Relaxed structures: In3Ga2PAs4

One point defect at a time was put into In3Ga2PAs4: Ga-on-As antisite (site 2 of 4); Ga-on-As antisite (site 4 of 4); Ga-on-In antisite (next to 2 As and 2 P). The perfect cell has 30 atoms. Its lattice was held, and the atoms relaxed.

In3Ga2PAs4 (Cm), relaxed in r2SCAN+D3(BJ):
{"group": "Cm", "cell": {"a": 13.739, "b": 4.141, "c": 10.153, "beta": 119.37}, "sites": [["As", "2a", 0.0862, 0.5, 0.3766], ["As", "2a", 0.2104, 0, 0.8038], ["As", "2a", 0.4013, 0, 0.6155], ["As", "2a", 0.4946, 0.5, 0.9996], ["Ga", "2a", 0.4035, 0, 0.8573], ["Ga", "2a", 0.4915, 0.5, 0.2398], ["In", "2a", 0.1015, 0.5, 0.6446], ["In", "2a", 0.2043, 0, 0.0577], ["In", "2a", 0.2982, 0.5, 0.4494], ["P", "2a", 0.3086, 0.5, 0.2056]]}

A neutral Ga-on-As antisite (site 2 of 4) in In3Ga2PAs4 (Cm), 30-atom cell, relaxed in r2SCAN:
30
Lattice="-6.9018 -6.2421 -0.006 -6.9018 6.2421 -0.006 5.0118 0 -8.885" pbc="T T T"
As -1.992 -2.081 -8.887
As 4.977 0.012 -8.878
As -1.925 2.069 -8.884
In 0.625 -2.081 -8.419
In -6.236 0.027 -8.366
In 0.666 2.054 -8.36
P -5.579 -2.081 -7.074
P 1.345 -0.021 -7.044
P -5.557 2.102 -7.049
Ga -3.236 -2.081 -6.763
Ga 3.695 -0.011 -6.763
Ga -3.206 2.092 -6.769
As -2.593 -4.153 -5.559
As -2.593 -0.008 -5.559
As -2.578 4.161 -5.547
In -6.93 -2.081 -4.902
In -0.033 -0.029 -4.893
In -6.935 2.11 -4.899
As -6.373 -4.172 -3.433
As -6.373 0.011 -3.433
As -6.288 4.161 -3.408
In -3.768 -4.071 -3.196
In -3.768 -0.091 -3.196
In -3.689 4.161 -3.163
As -9.924 0.057 -1.765
As -3.022 2.024 -1.76
Ga -2.946 -2.081 -1.675
Ga -7.528 -4.17 -1.262
Ga -7.528 0.009 -1.262
Ga -7.507 4.161 -1.264

A neutral Ga-on-As antisite (site 2 of 4) in In3Ga2PAs4 (Cm), 30-atom cell, relaxed in PBEsol:
30
Lattice="-6.8793 -6.2271 -0.0039 -6.8793 6.2271 -0.0039 4.9981 0 -8.8552" pbc="T T T"
As -1.983 -2.076 -8.855
As -1.913 2.066 -8.853
As 4.966 0.01 -8.849
In 0.62 -2.076 -8.386
In -6.211 0.028 -8.332
In 0.668 2.048 -8.328
P -5.564 -2.076 -7.05
P 1.34 -0.025 -7.023
P -5.54 2.1 -7.027
Ga -3.227 -2.076 -6.735
Ga 3.685 -0.012 -6.738
Ga -3.194 2.088 -6.742
As -2.582 -4.143 -5.539
As -2.582 -0.009 -5.539
As -2.566 4.151 -5.525
In -6.904 -2.076 -4.884
In -0.031 -0.031 -4.88
In -6.91 2.106 -4.884
As -6.352 -4.164 -3.423
As -6.352 0.013 -3.423
As -6.264 4.151 -3.397
In -3.755 -4.055 -3.183
In -3.755 -0.096 -3.183
In -3.672 4.151 -3.149
As -9.895 0.062 -1.757
As -3.015 2.014 -1.753
Ga -2.936 -2.076 -1.662
Ga -7.502 -4.161 -1.254
Ga -7.502 0.01 -1.254
Ga -7.476 4.151 -1.256

A neutral Ga-on-As antisite (site 2 of 4) in In3Ga2PAs4 (Cm), 30-atom cell, relaxed in r2SCAN+D3(BJ):
30
Lattice="-6.8693 -6.211 -0.0061 -6.8693 6.211 -0.0061 4.988 0 -8.843" pbc="T T T"
As -1.985 -2.07 -8.847
As 4.954 0.011 -8.836
As -1.915 2.06 -8.842
In 0.617 -2.07 -8.381
In -6.206 0.028 -8.328
In 0.663 2.042 -8.322
P -5.553 -2.07 -7.042
P 1.338 -0.023 -7.01
P -5.531 2.094 -7.016
Ga -3.22 -2.07 -6.731
Ga 3.678 -0.012 -6.731
Ga -3.191 2.082 -6.737
As -2.58 -4.133 -5.535
As -2.58 -0.008 -5.535
As -2.566 4.141 -5.522
In -6.898 -2.07 -4.88
In -0.034 -0.03 -4.869
In -6.903 2.101 -4.875
As -6.344 -4.152 -3.416
As -6.344 0.011 -3.416
As -6.257 4.141 -3.388
In -3.751 -4.044 -3.183
In -3.751 -0.096 -3.183
In -3.669 4.141 -3.147
As -9.877 0.061 -1.759
As -3.008 2.009 -1.753
Ga -2.93 -2.07 -1.664
Ga -7.492 -4.151 -1.255
Ga -7.492 0.01 -1.255
Ga -7.47 4.141 -1.256

A neutral Ga-on-As antisite (site 4 of 4) in In3Ga2PAs4 (Cm), 30-atom cell, relaxed in r2SCAN:
30
Lattice="-6.9018 -6.2421 -0.006 -6.9018 6.2421 -0.006 5.0118 0 -8.885" pbc="T T T"
As 4.95 0 -8.88
In 0.612 -2.051 -8.375
In -6.244 0 -8.37
In 0.612 2.051 -8.375
P -5.579 -2.108 -7.084
P -5.579 2.108 -7.084
P 1.339 0 -7.034
Ga -3.235 -2.082 -6.732
Ga 3.695 0 -6.749
Ga -3.235 2.082 -6.732
Ga -2.594 0 -5.621
As -2.59 -4.171 -5.544
As -2.59 4.171 -5.544
In -6.923 -2.086 -4.904
In -0.097 0 -4.868
In -6.923 2.086 -4.904
As -6.315 -4.159 -3.417
As -6.303 0 -3.434
As -6.315 4.159 -3.417
In -3.703 -4.151 -3.159
In -3.659 0 -3.189
In -3.703 4.151 -3.159
As -9.918 0 -1.76
As -3.001 -2.073 -1.73
As -3.001 2.073 -1.73
Ga -7.505 -4.169 -1.281
Ga -7.52 0 -1.282
Ga -7.505 4.169 -1.281
As -6.995 -2.076 -0.011
As -6.995 2.076 -0.011

A neutral Ga-on-As antisite (site 4 of 4) in In3Ga2PAs4 (Cm), 30-atom cell, relaxed in PBEsol:
30
Lattice="-6.8793 -6.2271 -0.0039 -6.8793 6.2271 -0.0039 4.9981 0 -8.8552" pbc="T T T"
As 4.94 0 -8.848
In 0.609 -2.044 -8.342
In -6.219 0 -8.333
In 0.609 2.044 -8.342
P -5.56 -2.104 -7.058
P -5.56 2.104 -7.058
P 1.333 0 -7.008
Ga -3.222 -2.081 -6.704
Ga 3.683 0 -6.724
Ga -3.222 2.081 -6.704
Ga -2.586 0 -5.607
As -2.579 -4.162 -5.522
As -2.579 4.162 -5.522
In -6.897 -2.079 -4.886
In -0.097 0 -4.858
In -6.897 2.079 -4.886
As -6.295 -4.15 -3.41
As -6.275 0 -3.421
As -6.295 4.15 -3.41
In -3.638 0 -3.188
In -3.691 -4.138 -3.145
In -3.691 4.138 -3.145
As -9.889 0 -1.751
As -2.994 -2.065 -1.72
As -2.994 2.065 -1.72
Ga -7.478 -4.159 -1.273
Ga -7.493 0 -1.276
Ga -7.478 4.159 -1.273
As -6.974 -2.071 -0.007
As -6.974 2.071 -0.007

A neutral Ga-on-As antisite (site 4 of 4) in In3Ga2PAs4 (Cm), 30-atom cell, relaxed in r2SCAN+D3(BJ):
30
Lattice="-6.8693 -6.211 -0.0061 -6.8693 6.211 -0.0061 4.988 0 -8.843" pbc="T T T"
As 4.927 0 -8.837
In 0.606 -2.039 -8.336
In -6.215 0 -8.33
In 0.606 2.039 -8.336
P -5.553 -2.098 -7.051
P -5.553 2.098 -7.051
P 1.331 0 -6.998
Ga -3.219 -2.072 -6.7
Ga 3.677 0 -6.717
Ga -3.219 2.072 -6.7
Ga -2.583 0 -5.598
As -2.577 -4.15 -5.521
As -2.577 4.15 -5.521
In -6.891 -2.075 -4.881
In -6.891 2.075 -4.881
In -0.1 0 -4.844
As -6.285 -4.138 -3.4
As -6.271 0 -3.415
As -6.285 4.138 -3.4
In -3.638 0 -3.181
In -3.685 -4.129 -3.146
In -3.685 4.129 -3.146
As -9.871 0 -1.752
As -2.987 -2.062 -1.721
As -2.987 2.062 -1.721
Ga -7.469 -4.149 -1.273
Ga -7.484 0 -1.275
Ga -7.469 4.149 -1.273
As -6.964 -2.066 -0.011
As -6.964 2.066 -0.011

A neutral Ga-on-In antisite (next to 2 As and 2 P) in In3Ga2PAs4 (Cm), 30-atom cell, relaxed in r2SCAN:
30
Lattice="-6.9018 -6.2421 -0.006 -6.9018 6.2421 -0.006 5.0118 0 -8.885" pbc="T T T"
As -1.962 -2.083 -8.889
As -8.722 0 -8.878
As -1.962 2.083 -8.889
In 0.648 -2.106 -8.381
Ga -6.243 0 -8.368
In 0.648 2.106 -8.381
P -5.603 -1.97 -7.14
P 1.359 0 -7.082
P -5.603 1.97 -7.14
Ga -3.241 -2.058 -6.767
Ga 3.72 0 -6.767
Ga -3.241 2.058 -6.767
As -2.622 -4.153 -5.532
As -2.584 0 -5.53
As -2.622 4.153 -5.532
In -6.943 -2.065 -4.941
In -0.001 0 -4.9
In -6.943 2.065 -4.941
As -6.325 -4.141 -3.448
As -6.382 0 -3.421
As -6.325 4.141 -3.448
In -3.75 0 -3.156
In -3.713 -4.17 -3.118
In -3.713 4.17 -3.118
As -2.986 -2.064 -1.739
As -2.986 2.064 -1.739
As -9.99 0 -1.629
Ga -7.478 -4.176 -1.274
Ga -7.559 0 -1.254
Ga -7.478 4.176 -1.274

A neutral Ga-on-In antisite (next to 2 As and 2 P) in In3Ga2PAs4 (Cm), 30-atom cell, relaxed in PBEsol:
30
Lattice="-6.8793 -6.2271 -0.0039 -6.8793 6.2271 -0.0039 4.9981 0 -8.8552" pbc="T T T"
As -1.952 -2.079 -8.856
As -1.952 2.079 -8.856
As -8.691 0 -8.842
In 0.646 -2.101 -8.347
Ga -6.225 0 -8.335
In 0.646 2.101 -8.347
P -5.583 -1.967 -7.114
P 1.354 0 -7.057
P -5.583 1.967 -7.114
Ga -3.23 -2.054 -6.741
Ga 3.708 0 -6.745
Ga -3.23 2.054 -6.741
As -2.611 -4.143 -5.511
As -2.57 0 -5.508
As -2.611 4.143 -5.511
In -6.918 -2.061 -4.929
In 0.003 0 -4.888
In -6.918 2.061 -4.929
As -6.3 -4.13 -3.436
As -6.359 0 -3.409
As -6.3 4.13 -3.436
In -3.698 -4.16 -3.109
In -3.739 0 -3.148
In -3.698 4.16 -3.109
As -2.979 -2.058 -1.728
As -2.979 2.058 -1.728
As -9.958 0 -1.617
Ga -7.452 -4.167 -1.267
Ga -7.452 4.167 -1.267
Ga -7.531 0 -1.247

A neutral Ga-on-In antisite (next to 2 As and 2 P) in In3Ga2PAs4 (Cm), 30-atom cell, relaxed in r2SCAN+D3(BJ):
30
Lattice="-6.8693 -6.211 -0.0061 -6.8693 6.211 -0.0061 4.988 0 -8.843" pbc="T T T"
As -1.953 -2.073 -8.847
As -8.679 0 -8.836
As -1.953 2.073 -8.847
In 0.644 -2.096 -8.341
Ga -6.216 0 -8.329
In 0.644 2.096 -8.341
P -5.577 -1.96 -7.107
P -5.577 1.96 -7.107
P 1.352 0 -7.048
Ga -3.226 -2.048 -6.735
Ga 3.704 0 -6.737
Ga -3.226 2.048 -6.735
As -2.611 -4.132 -5.509
As -2.571 0 -5.505
As -2.611 4.132 -5.509
In -6.911 -2.056 -4.919
In -0.001 0 -4.876
In -6.911 2.056 -4.919
As -6.294 -4.119 -3.43
As -6.355 0 -3.403
As -6.294 4.119 -3.43
In -3.694 -4.15 -3.105
In -3.735 0 -3.144
In -3.694 4.15 -3.105
As -2.971 -2.053 -1.731
As -2.971 2.053 -1.731
As -9.944 0 -1.619
Ga -7.441 -4.156 -1.266
Ga -7.441 4.156 -1.266
Ga -7.523 0 -1.246
